Relaxed structures: Bi2Se3O10

In Bi2Se3O10, one Bi atom in 4 was replaced by Sb, Te or Pb. All runs used one cell of 30 atoms, in which the atoms and the lattice relaxed.

Sb substituting for Bi in Bi2Se3O10 (C2/c), 1 in 4, relaxed in HSE06:
30
Lattice="0.0367 7.7028 0.0379 -3.2441 0.022 7.4624 8.1609 -3.8126 -0.0418" pbc="T T T"
Se 5.973 0.627 0.143
O 3.27 4.602 0.128
O 7.617 -2.076 0.478
O 2.832 2.119 0.845
Bi 2.367 -1.267 1.107
O 6.033 3.896 1.515
O 5.417 1.072 1.68
Se -0.782 0.82 1.863
O 0.469 -0.19 2.145
O 1.367 4.746 2.058
Bi 4.224 2.632 2.6
O 3.752 -1.686 2.86
O -0.946 1.751 3.202
O 3.379 0.811 3.54
Se 0.594 4.424 3.538
Se 4.38 -0.536 3.914
O 1.59 3.044 3.962
O 6.002 2.226 4.234
O 1.216 5.559 4.59
Sb 0.749 1.424 4.939
O 4.369 3.934 5.255
O 3.679 -0.915 5.421
Se 5.733 3.09 5.609
O -0.407 2.874 5.729
O -1.205 0.15 6.024
Bi 2.588 5.184 6.366
O 2.05 1.829 6.582
O -2.639 5.919 6.949
O 1.672 -0.681 7.323
Se -1.039 3.303 7.279

Sb substituting for Bi in Bi2Se3O10 (C2/c), 1 in 4, relaxed in PBEsol:
30
Lattice="0.0094 7.5643 0.0142 -3.101 0.0098 7.3712 7.9544 -3.7723 0.0304" pbc="T T T"
O 3.241 4.523 0.135
Se 5.848 0.581 0.199
O 7.475 -1.997 0.508
O 2.709 2.026 0.868
Bi 2.401 -1.158 1.109
O 5.821 3.823 1.449
O 5.293 1.027 1.748
Se -0.758 0.853 1.833
O 1.29 4.657 1.979
O 0.482 -0.176 2.196
Bi 4.032 2.649 2.641
O 3.722 -1.739 2.871
O -0.971 1.771 3.2
O 3.205 0.766 3.535
Se 0.547 4.329 3.491
Se 4.325 -0.532 3.922
O 1.651 2.979 3.913
O 5.929 2.081 4.185
O 1.158 5.505 4.545
Sb 0.808 1.302 4.867
O 4.29 3.821 5.151
O 3.673 -0.925 5.46
Se -2.317 6.712 5.549
O -0.39 2.806 5.628
O -1.055 0.098 6.014
Bi 2.479 4.972 6.327
O 2.076 1.798 6.525
O -2.578 5.741 6.87
Se -1.01 3.234 7.202
O 1.612 -0.726 7.287

Sb substituting for Bi in Bi2Se3O10 (C2/c), 1 in 4, relaxed in r2SCAN:
30
Lattice="0.0175 7.5715 0.0244 -3.1988 0.0165 7.4468 8.0277 -3.7673 -0.0474" pbc="T T T"
O 3.234 4.532 0.105
Se 5.891 0.601 0.176
O 7.53 -2.048 0.463
O 2.744 2.042 0.822
Bi 2.394 -1.179 1.112
O 5.872 3.81 1.429
O 5.305 1.038 1.705
Se -0.782 0.804 1.855
O 1.348 4.648 2.007
O 0.442 -0.239 2.18
Bi 4.076 2.646 2.602
O 3.737 -1.718 2.87
O -0.983 1.72 3.211
O 3.264 0.778 3.526
Se 0.544 4.343 3.481
Se 4.327 -0.535 3.937
O 1.587 2.974 3.932
O 5.937 2.166 4.182
O 1.143 5.497 4.545
Sb 0.757 1.336 4.92
O 4.27 3.859 5.17
O 3.618 -0.913 5.443
Se 5.631 3.008 5.572
O -0.407 2.826 5.677
O -1.168 0.169 6.057
Bi 2.467 5.011 6.335
O 2.031 1.811 6.572
O -2.643 5.795 6.921
Se -1.068 3.237 7.228
O 1.598 -0.707 7.322

Te substituting for Bi in Bi2Se3O10 (C2/c), 1 in 4, spin-polarized, relaxed in HSE06:
30
Lattice="-0.0801 7.9144 -0.0821 -3.1931 -0.0467 7.4107 8.133 -4.039 0.0374" pbc="T T T"
O 3.113 4.731 -0.012
Se 5.873 0.46 0.166
O 7.442 -2.331 0.52
O 2.73 2.247 0.811
Bi 2.383 -1.319 1.1
O 5.21 0.911 1.627
O 5.967 3.781 1.731
Se -0.762 0.838 1.878
O 1.182 4.959 1.918
O 0.61 -0.029 2.122
O 3.778 -1.939 2.835
Bi 3.972 2.496 2.776
O -0.806 1.855 3.181
Se 0.142 5.054 3.26
O 3.284 0.515 3.503
Se 4.386 -0.765 3.862
O 1.926 2.801 3.985
O 5.763 1.947 4.352
O 1.032 5.821 4.453
Te 0.914 1.507 4.786
O 4.331 3.908 5.156
O 3.769 -1.188 5.394
O -0.195 2.88 5.609
Se 5.613 2.992 5.619
O -1.105 -0.014 5.962
Bi 2.435 5.178 6.119
O 2.061 1.6 6.474
O -2.798 6.171 6.954
Se -1.025 3.294 7.119
O 1.673 -0.93 7.228

Te substituting for Bi in Bi2Se3O10 (C2/c), 1 in 4, spin-polarized, relaxed in PBEsol:
30
Lattice="-0.0764 7.6768 -0.0874 -3.0811 -0.0516 7.3438 7.9258 -3.9155 0.0729" pbc="T T T"
O 3.11 4.572 -0.001
Se 5.792 0.414 0.191
O 7.417 -2.22 0.453
O 2.623 2.079 0.865
Bi 2.416 -1.205 1.135
O 5.735 3.746 1.53
O 5.242 0.908 1.707
Se -0.733 0.856 1.793
O 1.194 4.717 1.864
O 0.563 -0.097 2.214
Bi 3.905 2.548 2.744
O 3.728 -1.966 2.866
O -0.842 1.879 3.116
Se 0.118 4.829 3.209
O 3.137 0.518 3.401
Se 4.299 -0.721 3.879
O 1.903 2.858 4.072
O 5.661 1.813 4.327
O 0.984 5.673 4.412
Te 0.906 1.427 4.736
O 4.364 3.923 5.037
O 3.621 -1.081 5.416
O -0.361 2.726 5.541
Se -2.39 6.8 5.534
O -0.903 -0.106 5.976
Bi 2.32 4.887 6.044
O 2.002 1.583 6.462
O -2.787 5.995 6.926
Se -1.049 3.177 7.132
O 1.623 -0.972 7.285

Te substituting for Bi in Bi2Se3O10 (C2/c), 1 in 4, spin-polarized, relaxed in r2SCAN:
30
Lattice="-0.0974 7.6927 -0.0732 -3.1879 -0.03 7.4134 8.0393 -3.945 -0.0057" pbc="T T T"
O 3.08 4.57 0.008
Se 5.843 0.408 0.176
O 7.433 -2.243 0.43
O 2.65 2.076 0.798
Bi 2.401 -1.23 1.126
O 5.841 3.663 1.545
O 5.204 0.878 1.648
Se -0.764 0.84 1.834
O 1.15 4.767 1.905
O 0.584 -0.053 2.169
Bi 3.913 2.514 2.718
O 3.751 -1.981 2.853
O -0.879 1.831 3.16
Se 0.066 4.887 3.223
O 3.201 0.492 3.4
Se 4.32 -0.761 3.876
O 1.9 2.794 4.032
O 5.673 1.879 4.314
O 0.928 5.686 4.441
Te 0.907 1.435 4.784
O 4.313 3.915 5.08
O 3.61 -1.104 5.392
O -0.256 2.801 5.582
Se -2.511 6.868 5.602
O -1.042 -0.007 6.016
Bi 2.297 4.936 6.077
O 2.017 1.595 6.486
O -2.859 6.029 6.977
Se -1.097 3.172 7.115
O 1.596 -0.945 7.259

Pb substituting for Bi in Bi2Se3O10 (C2/c), 1 in 4, spin-polarized, relaxed in HSE06:
30
Lattice="0.0107 7.7075 0.0046 -3.2072 -0.0003 7.6004 8.1584 -3.8425 0.009" pbc="T T T"
O 3.263 4.701 0.224
Se 5.892 0.543 0.299
O 7.42 -2.029 0.534
O 3.048 2.163 0.882
Bi 2.285 -1.257 1.189
O 5.97 3.794 1.562
O 5.432 0.948 1.833
Se 7.245 -2.958 1.883
O 1.086 4.898 2.021
O 0.456 0.024 2.167
Bi 4.073 2.659 2.794
O 3.709 -1.772 2.947
O -1.11 1.777 3.228
O 3.334 0.721 3.593
Se 0.653 4.322 3.566
O 1.806 3.071 3.726
Se 4.335 -0.632 4.013
O 5.973 2.159 4.431
O 1.263 5.508 4.609
Pb 0.807 1.021 4.779
O 4.29 3.838 5.409
O 3.619 -0.995 5.517
Se 5.704 3.06 5.771
O 0.118 2.969 5.974
O -1.265 0.244 6.089
Bi 2.524 5.067 6.429
O 2.407 1.76 6.832
O -2.603 5.968 7.105
Se -0.784 3.268 7.344
O 1.636 -0.711 7.47

Pb substituting for Bi in Bi2Se3O10 (C2/c), 1 in 4, spin-polarized, relaxed in PBEsol:
30
Lattice="0.001 7.49 0.0096 -3.1302 0.0087 7.4989 8.0353 -3.7438 0.0347" pbc="T T T"
O 3.304 4.544 0.233
Se 5.818 0.598 0.264
O 7.392 -1.9 0.507
O 2.916 2.004 0.895
Bi 2.372 -1.112 1.158
O 5.897 3.686 1.47
O 5.259 0.924 1.827
Se 7.174 -2.827 1.876
O 1.142 4.741 1.977
O 0.507 0.03 2.185
Bi 4.034 2.688 2.81
O 3.716 -1.782 2.91
O -1.125 1.789 3.213
Se 0.62 4.244 3.542
O 3.261 0.719 3.571
O 1.803 3.007 3.822
Se 4.357 -0.601 3.977
O 5.968 2.031 4.309
O 1.19 5.476 4.603
Pb 0.89 0.875 4.751
O 4.262 3.678 5.3
O 3.678 -0.959 5.51
Se 5.667 2.868 5.716
O -0.132 2.864 5.821
O -1.16 0.153 6.118
Bi 2.458 4.881 6.415
O 2.167 1.838 6.74
O -2.558 5.63 7.007
O 1.59 -0.692 7.349
Se -0.841 3.188 7.307

Pb substituting for Bi in Bi2Se3O10 (C2/c), 1 in 4, spin-polarized, relaxed in r2SCAN:
30
Lattice="-0.0237 7.5224 0.0062 -3.1999 0.0155 7.5814 8.0709 -3.7865 -0.0281" pbc="T T T"
Se 5.833 0.542 0.266
O 3.242 4.541 0.262
O 7.388 -1.974 0.484
O 2.922 2.002 0.863
Bi 2.323 -1.162 1.174
O 5.894 3.635 1.445
Se 7.177 -2.903 1.838
O 5.273 0.891 1.802
O 1.041 4.777 1.976
O 0.483 0.026 2.197
Bi 4.001 2.661 2.764
O 3.689 -1.793 2.936
O -1.165 1.74 3.233
Se 0.561 4.234 3.526
O 3.273 0.706 3.586
O 1.736 2.994 3.746
Se 4.314 -0.633 4.014
O 5.952 2.12 4.321
O 1.149 5.444 4.587
Pb 0.842 0.891 4.773
O 4.178 3.693 5.312
O 3.589 -0.984 5.517
Se 5.617 2.957 5.704
O 0.028 2.898 5.927
O -1.276 0.308 6.135
Bi 2.386 4.878 6.411
O 2.235 1.786 6.792
O -2.604 5.76 7.051
Se -0.865 3.166 7.319
O 1.561 -0.714 7.4
